Relaxed structures: Mg3Cd3S4Te2

In Mg3Cd3S4Te2, one Mg atom in 9 (site 1 of 3) was replaced by Li, Zn or In. All runs used one cell of 36 atoms, in which the atoms and the lattice relaxed.

Mg3Cd3S4Te2 (Cm), relaxed in r2SCAN:
{"group": "Cm", "cell": {"a": 15.7, "b": 4.259, "c": 10.114, "beta": 105.64}, "sites": [["Cd", "2a", 0.042, 0.5, 0.0998], ["Cd", "2a", 0.1101, 0.5, 0.7298], ["Cd", "2a", 0.2109, 0, 0.4599], ["Mg", "2a", 0.2907, 0, 0.0417], ["Mg", "2a", 0.3946, 0.5, 0.797], ["Mg", "2a", 0.4529, 0.5, 0.3737], ["S", "2a", 0.0872, 0, 0.5766], ["S", "2a", 0.2696, 0.5, 0.9049], ["S", "2a", 0.4274, 0, 0.2362], ["S", "2a", 0.4785, 0, 0.8421], ["Te", "2a", 0.1556, 0, 0.1723], ["Te", "2a", 0.3265, 0.5, 0.5198]]}

Mg3Cd3S4Te2 (Cm), relaxed in PBEsol:
{"group": "Cm", "cell": {"a": 15.543, "b": 4.242, "c": 10.047, "beta": 105.52}, "sites": [["Cd", "2a", 0.042, 0.5, 0.0991], ["Cd", "2a", 0.1098, 0.5, 0.7292], ["Cd", "2a", 0.2118, 0, 0.4622], ["Mg", "2a", 0.2896, 0, 0.0407], ["Mg", "2a", 0.3945, 0.5, 0.7972], ["Mg", "2a", 0.4548, 0.5, 0.3719], ["S", "2a", 0.0879, 0, 0.5787], ["S", "2a", 0.2676, 0.5, 0.9037], ["S", "2a", 0.4271, 0, 0.2352], ["S", "2a", 0.479, 0, 0.8421], ["Te", "2a", 0.155, 0, 0.1752], ["Te", "2a", 0.327, 0.5, 0.5187]]}

Mg3Cd3S4Te2 (Cm), relaxed in HSE06:
{"group": "Cm", "cell": {"a": 15.699, "b": 4.258, "c": 10.127, "beta": 105.62}, "sites": [["Cd", "2a", 0.0424, 0.5, 0.1], ["Cd", "2a", 0.1091, 0.5, 0.7288], ["Cd", "2a", 0.2118, 0, 0.4602], ["Mg", "2a", 0.2906, 0, 0.0416], ["Mg", "2a", 0.3941, 0.5, 0.7975], ["Mg", "2a", 0.453, 0.5, 0.3733], ["S", "2a", 0.0875, 0, 0.5758], ["S", "2a", 0.2688, 0.5, 0.9046], ["S", "2a", 0.4274, 0, 0.2356], ["S", "2a", 0.4783, 0, 0.8429], ["Te", "2a", 0.1559, 0, 0.1732], ["Te", "2a", 0.3272, 0.5, 0.5205]]}

Li substituting for Mg (site 1 of 3) in Mg3Cd3S4Te2 (Cm), 1 in 9, relaxed in r2SCAN:
36
Lattice="-2.7114 0 9.8582 -7.9024 -6.2152 0.0374 7.9024 -6.2152 -0.0374" pbc="T T T"
Li 4.57 -8.287 0.332
Mg -3.412 -6.195 0.401
Mg 4.49 -4.164 0.363
Cd 0.379 -10.303 0.987
Cd 0.379 -6.271 0.987
Cd 0.3 -2.072 0.991
Te 2.121 -8.287 1.704
Te 2.023 -4.14 1.723
Te -5.879 -6.219 1.76
S -1.791 -10.357 2.305
S -1.791 -6.217 2.305
S -1.793 -2.072 2.338
Mg 6.151 -6.242 3.634
Mg -1.75 -8.287 3.688
Mg -1.751 -4.117 3.671
Cd 2 -8.287 4.467
Cd 2.029 -4.159 4.514
Cd -5.874 -6.2 4.551
Te 3.77 -6.23 5.122
Te -4.141 -8.287 5.156
Te -4.132 -4.128 5.159
S -0.207 -4.15 5.648
S -0.211 -8.287 5.658
S -8.109 -6.208 5.686
Cd -0.196 -10.361 7.238
Cd -0.196 -6.213 7.238
Cd -0.245 -2.072 7.194
Mg -3.838 -8.287 7.883
Mg 4.025 -6.213 7.859
Mg -3.877 -4.146 7.896
S -2.587 -10.361 8.335
S -2.587 -6.213 8.335
S -2.59 -2.072 8.332
S -6.104 -8.287 8.909
S 1.794 -6.181 8.856
S -6.109 -4.178 8.893

Li substituting for Mg (site 1 of 3) in Mg3Cd3S4Te2 (Cm), 1 in 9, relaxed in PBEsol:
36
Lattice="-2.678 0 9.8067 -7.8261 -6.1743 0.0315 7.8261 -6.1743 -0.0315" pbc="T T T"
Li 4.514 -8.232 0.319
Mg -3.394 -6.152 0.388
Mg 4.432 -4.138 0.356
Cd 0.384 -10.23 0.978
Cd 0.384 -6.235 0.978
Cd 0.297 -2.058 0.985
Te 2.111 -8.232 1.72
Te 1.992 -4.112 1.745
Te -5.834 -6.179 1.777
S -1.771 -10.289 2.276
S -1.771 -6.176 2.276
S -1.798 -2.058 2.294
Mg 6.123 -6.203 3.602
Mg -1.703 -4.087 3.633
Mg -1.698 -8.232 3.653
Cd 1.985 -8.232 4.463
Cd -5.805 -6.158 4.545
Cd 2.021 -4.133 4.513
Te -4.083 -8.232 5.118
Te 3.75 -6.193 5.095
Te -4.076 -4.097 5.127
S -0.203 -8.232 5.648
S -0.198 -4.122 5.634
S -8.024 -6.169 5.665
Cd -0.196 -10.295 7.193
Cd -0.196 -6.17 7.193
Cd -0.242 -2.058 7.153
Mg -3.797 -8.232 7.84
Mg 3.985 -6.175 7.827
Mg -3.842 -4.116 7.858
S -2.545 -10.295 8.296
S -2.545 -6.17 8.296
S -2.546 -2.058 8.295
S -6.066 -8.232 8.843
S 1.752 -6.158 8.812
S -6.074 -4.133 8.843

Li substituting for Mg (site 1 of 3) in Mg3Cd3S4Te2 (Cm), 1 in 9, relaxed in HSE06:
36
Lattice="-2.7129 0 9.854 -7.8973 -6.2338 0.0401 7.8973 -6.2338 -0.0401" pbc="T T T"
Li 4.56 -8.312 0.331
Mg -3.411 -6.214 0.398
Mg 4.486 -4.175 0.358
Cd 0.381 -10.338 0.987
Cd 0.381 -6.286 0.987
Cd 0.305 -2.078 0.991
Te 2.114 -8.312 1.711
Te 2.022 -4.152 1.727
Te -5.875 -6.237 1.767
S -1.789 -10.388 2.304
S -1.789 -6.235 2.304
S -1.79 -2.078 2.335
Mg 6.151 -6.263 3.624
Mg -1.744 -8.312 3.681
Mg -1.746 -4.127 3.664
Cd 2.007 -8.312 4.472
Cd 2.039 -4.169 4.516
Cd -5.859 -6.22 4.556
Te 3.773 -6.249 5.119
Te -4.131 -8.312 5.156
Te -4.124 -4.14 5.159
S -0.201 -4.161 5.643
S -0.208 -8.312 5.655
S -8.098 -6.228 5.683
Cd -0.205 -10.393 7.225
Cd -0.205 -6.23 7.225
Cd -0.257 -2.078 7.18
Mg -3.844 -8.312 7.884
Mg 4.012 -6.232 7.857
Mg -3.886 -4.158 7.897
S -2.597 -10.392 8.332
S -2.597 -6.231 8.332
S -2.6 -2.078 8.329
S -6.111 -8.312 8.907
S 1.78 -6.199 8.854
S -6.118 -4.191 8.894

Zn substituting for Mg (site 1 of 3) in Mg3Cd3S4Te2 (Cm), 1 in 9, relaxed in r2SCAN:
36
Lattice="-2.6922 0 9.7308 -7.8418 -6.3615 0.0383 7.8418 -6.3615 -0.0383" pbc="T T T"
Zn 4.401 -8.482 0.415
Mg -3.391 -6.336 0.425
Mg 4.45 -4.266 0.387
Cd 0.413 -10.595 0.965
Cd 0.413 -6.369 0.965
Cd 0.357 -2.12 0.958
Te 2.043 -8.482 1.63
Te -5.863 -6.375 1.701
Te 1.979 -4.227 1.663
S -1.837 -2.12 2.235
S -1.757 -10.598 2.295
S -1.757 -6.366 2.295
Mg -1.756 -8.482 3.643
Mg 6.082 -6.365 3.583
Mg -1.76 -4.238 3.622
Cd 2.082 -8.482 4.437
Cd -5.778 -6.357 4.497
Cd 2.064 -4.246 4.458
Te 3.726 -6.36 5.047
Te -4.123 -8.482 5.076
Te -4.116 -4.243 5.085
S -0.174 -8.482 5.587
S -8.031 -6.353 5.635
S -0.189 -4.25 5.597
Cd -0.236 -10.586 7.107
Cd -0.236 -6.378 7.107
Cd -0.219 -2.12 7.084
Mg 4.033 -6.39 7.749
Mg -3.8 -8.482 7.77
Mg -3.809 -4.213 7.787
S -2.613 -10.612 8.195
S -2.613 -6.352 8.195
S -2.571 -2.12 8.184
S -6.046 -8.482 8.83
S 1.787 -6.447 8.834
S -6.055 -4.155 8.872

Zn substituting for Mg (site 1 of 3) in Mg3Cd3S4Te2 (Cm), 1 in 9, relaxed in PBEsol:
36
Lattice="-2.6625 0 9.6659 -7.765 -6.3344 0.0354 7.765 -6.3344 -0.0354" pbc="T T T"
Zn 4.334 -8.446 0.409
Mg -3.374 -6.304 0.411
Mg 4.391 -4.253 0.376
Cd 0.356 -2.111 0.944
Cd 0.411 -10.551 0.951
Cd 0.411 -6.341 0.951
Te 2.008 -8.446 1.641
Te -5.822 -6.349 1.716
Te 1.943 -4.209 1.681
S -1.827 -2.111 2.196
S -1.739 -10.553 2.269
S -1.739 -6.339 2.269
Mg 6.057 -6.341 3.542
Mg -1.71 -8.446 3.603
Mg -1.708 -4.216 3.577
Cd 2.07 -8.446 4.426
Cd -5.711 -6.326 4.488
Cd 2.054 -4.231 4.453
Te -4.072 -8.446 5.033
Te 3.706 -6.335 5.006
Te -4.059 -4.223 5.041
S -0.163 -8.446 5.568
S -7.944 -6.324 5.615
S -0.179 -4.233 5.58
Cd -0.211 -2.111 7.03
Cd -0.233 -10.54 7.056
Cd -0.233 -6.352 7.056
Mg -3.761 -8.446 7.723
Mg 3.991 -6.367 7.704
Mg -3.774 -4.19 7.74
S -2.578 -10.57 8.138
S -2.578 -6.322 8.138
S -2.529 -2.111 8.126
S -6.009 -8.446 8.763
S 1.743 -6.433 8.772
S -6.022 -4.124 8.807

Zn substituting for Mg (site 1 of 3) in Mg3Cd3S4Te2 (Cm), 1 in 9, relaxed in HSE06:
36
Lattice="-2.6884 0 9.7458 -7.8409 -6.3653 0.0356 7.8409 -6.3653 -0.0356" pbc="T T T"
Zn 4.398 -8.487 0.417
Mg -3.393 -6.343 0.425
Mg 4.448 -4.266 0.389
Cd 0.415 -10.604 0.967
Cd 0.415 -6.37 0.967
Cd 0.368 -2.122 0.96
Te 2.033 -8.487 1.646
Te -5.861 -6.377 1.711
Te 1.979 -4.232 1.675
S -1.826 -2.122 2.241
S -1.757 -10.605 2.295
S -1.757 -6.37 2.295
Mg -1.753 -8.487 3.645
Mg 6.085 -6.368 3.59
Mg -1.755 -4.241 3.626
Cd 2.092 -8.487 4.45
Cd -5.764 -6.361 4.504
Cd 2.077 -4.248 4.468
Te -4.115 -8.487 5.089
Te 3.733 -6.364 5.061
Te -4.108 -4.245 5.097
S -0.168 -8.487 5.592
S -8.022 -6.358 5.635
S -0.181 -4.251 5.6
Cd -0.241 -10.595 7.106
Cd -0.241 -6.379 7.106
Cd -0.225 -2.122 7.087
Mg -3.803 -8.487 7.786
Mg 4.03 -6.392 7.765
Mg -3.811 -4.217 7.8
S -2.611 -10.618 8.213
S -2.611 -6.357 8.213
S -2.573 -2.122 8.202
S -6.052 -8.487 8.841
S 1.781 -6.441 8.841
S -6.06 -4.168 8.877

In substituting for Mg (site 1 of 3) in Mg3Cd3S4Te2 (Cm), 1 in 9, relaxed in r2SCAN:
36
Lattice="-2.6746 0 9.8016 -7.8613 -6.4327 0.0191 7.8613 -6.4327 -0.0191" pbc="T T T"
In 4.475 -8.577 0.394
Mg -3.401 -6.484 0.417
Mg 4.461 -4.238 0.398
Cd 0.384 -10.749 0.96
Cd 0.384 -6.405 0.96
Cd 0.427 -2.144 0.973
Te 1.907 -8.577 1.746
Te -5.871 -6.426 1.71
Te 1.99 -4.296 1.691
S -1.776 -10.722 2.318
S -1.776 -6.432 2.318
S -1.66 -2.144 2.453
Mg -1.715 -8.577 3.655
Mg 6.142 -6.406 3.679
Mg -1.719 -4.316 3.698
Cd -5.773 -6.447 4.522
Cd 2.088 -4.274 4.503
Cd 2.096 -8.577 4.565
Te -4.108 -8.577 5.094
Te 3.738 -6.422 5.072
Te -4.124 -4.3 5.092
S -0.181 -8.577 5.66
S -8.03 -6.447 5.671
S -0.168 -4.274 5.652
Cd -0.245 -10.744 7.114
Cd -0.245 -6.41 7.114
Cd -0.245 -2.144 7.153
Mg -3.798 -8.577 7.805
Mg 4.081 -6.411 7.777
Mg -3.78 -4.31 7.796
S -2.594 -10.71 8.256
S -2.594 -6.444 8.256
S -2.625 -2.144 8.27
S 1.802 -6.282 8.769
S -6.059 -4.439 8.788
S -6.051 -8.577 8.866

In substituting for Mg (site 1 of 3) in Mg3Cd3S4Te2 (Cm), 1 in 9, relaxed in PBEsol:
36
Lattice="-2.6424 0 9.7354 -7.7887 -6.4024 0.013 7.7887 -6.4024 -0.013" pbc="T T T"
In 4.393 -8.537 0.412
Mg -3.379 -6.445 0.398
Mg 4.41 -4.226 0.385
Cd 0.379 -10.704 0.945
Cd 0.379 -6.369 0.945
Cd 0.435 -2.134 0.959
Te -5.827 -6.393 1.719
Te 1.962 -4.278 1.706
Te 1.855 -8.537 1.77
S -1.761 -10.674 2.291
S -1.761 -6.399 2.291
S -1.648 -2.134 2.405
Mg -1.654 -8.537 3.608
Mg 6.124 -6.377 3.642
Mg -1.665 -4.294 3.655
Cd -5.707 -6.417 4.509
Cd 2.081 -4.253 4.496
Cd 2.085 -8.537 4.566
Te -4.049 -8.537 5.039
Te 3.719 -6.392 5.031
Te -4.07 -4.279 5.044
S -0.172 -8.537 5.645
S -7.942 -6.416 5.647
S -0.154 -4.255 5.634
Cd -0.244 -10.691 7.067
Cd -0.244 -6.382 7.067
Cd -0.235 -2.134 7.099
Mg -3.762 -8.537 7.746
Mg 4.049 -6.392 7.731
Mg -3.74 -4.279 7.744
S -2.564 -10.662 8.199
S -2.564 -6.411 8.199
S -2.574 -2.134 8.213
S 1.767 -6.287 8.713
S -6.021 -4.384 8.726
S -6.015 -8.537 8.789

In substituting for Mg (site 1 of 3) in Mg3Cd3S4Te2 (Cm), 1 in 9, relaxed in HSE06:
36
Lattice="-2.6696 0 9.8158 -7.8619 -6.433 0.015 7.8619 -6.433 -0.015" pbc="T T T"
In 4.461 -8.577 0.401
Mg -3.402 -6.485 0.414
Mg 4.46 -4.237 0.399
Cd 0.386 -10.751 0.963
Cd 0.386 -6.403 0.963
Cd 0.436 -2.144 0.974
Te -5.87 -6.425 1.718
Te 1.992 -4.297 1.703
Te 1.902 -8.577 1.761
S -1.776 -10.723 2.316
S -1.776 -6.432 2.316
S -1.663 -2.144 2.439
Mg -1.708 -8.577 3.656
Mg 6.148 -6.409 3.683
Mg -1.714 -4.313 3.698
Cd -5.758 -6.447 4.527
Cd 2.104 -4.275 4.512
Cd 2.106 -8.577 4.578
Te -4.097 -8.577 5.104
Te 3.748 -6.423 5.09
Te -4.114 -4.298 5.105
S -0.176 -8.577 5.666
S -8.021 -6.447 5.667
S -0.159 -4.274 5.652
Cd -0.248 -10.747 7.117
Cd -0.248 -6.408 7.117
Cd -0.246 -2.144 7.152
Mg -3.799 -8.577 7.818
Mg 4.078 -6.413 7.796
Mg -3.784 -4.309 7.811
S -2.593 -10.713 8.274
S -2.593 -6.442 8.274
S -2.618 -2.144 8.287
S 1.797 -6.29 8.789
S -6.065 -4.432 8.804
S -6.054 -8.577 8.872
